Crystal record: Ba2CaScSb2 (P-4m2)

Ba2CaScSb2 was modelled from BaCaSb (P4/nmm) by replacing 50% of the Ca by Sc in an ordered pattern.

The geometry is from r2SCAN (our DFT code, 500 eV cutoff) under symmetry constraints. Values from the hybrid HSE06 (our DFT code), PBEsol (our DFT code) and the machine-learned potential PET-MAD-S 1.6 follow a separate relaxation.

Computing times, on virtual CPUs of a shared AMD EPYC server
Method | k-points | One run
r2SCAN (our DFT code) | 8×8×5 | 72 s on 1 CPU
r2SCAN (VASP) | 8×8×5 | not given
PBEsol (our DFT code) | 8×8×5 | 46 s on 1 CPU
r2SCAN+SOC (our DFT code) | 8×8×5 | 99 s on 2 CPUs
r2SCAN-L (VASP) | 8×8×5 | not given
HISS (our DFT code) | 7×7×4 | 90 s on 4 CPUs
HSE06 (our DFT code) | 7×7×4 | 81 s on 4 CPUs
PET-MAD-S 1.6 | n/a | under 1 s on 1 CPU
One run is the wall time to compute the 6-atom cell from scratch, at fixed geometry with those k-points, plus any analysis of its bands, orbitals and charges, which differs between methods.

HSE06 tends to make a metal's bands too wide and its moments too large, so a GGA is often nearer to measurement. The density of states is a broadened average over interpolated bands, and can be 20% or more from the value at the Fermi level itself.

Property | Method and value
Formation energy (eV/atom) | r2SCAN gives −0.923, HSE06 gives −0.862, PBEsol gives −0.795, PET-MAD-S 1.6 gives −0.967
Volume per atom (Å³) | r2SCAN gives 35.19, HSE06 gives 35.26, PBEsol gives 33.54, PET-MAD-S 1.6 gives 34.81
Bulk modulus (GPa) | HSE06 gives 25, PBEsol gives 32, PET-MAD-S 1.6 gives 36
Density of states at E_F (states/eV per atom) | r2SCAN gives 1.29, HSE06 gives 1.00, PBEsol gives 1.57
Shear modulus (GPa) | HSE06 gives 13, PBEsol gives 9, PET-MAD-S 1.6 gives 20
Highest phonon at Γ (cm⁻¹) | r2SCAN gives 212, HSE06 gives 217, PBEsol gives 213, PET-MAD-S 1.6 gives 213

It has no band gap in r2SCAN. It has none in HISS or HSE06 either.

At 0 K, r2SCAN finds no imaginary vibration at the zone centre.

The crystal is tetragonal (P-4m2). Its primitive cell in extended XYZ format, in Å:
6
Lattice="0 -4.8241 0 4.8241 0 0 0 0 9.0719" pbc="T T T"
Sc 0 0 0
Ca 2.412 -2.412 0
Sb 2.412 0 7.057
Sb 0 -2.412 2.015
Ba 2.412 0 3.193
Ba 0 -2.412 5.879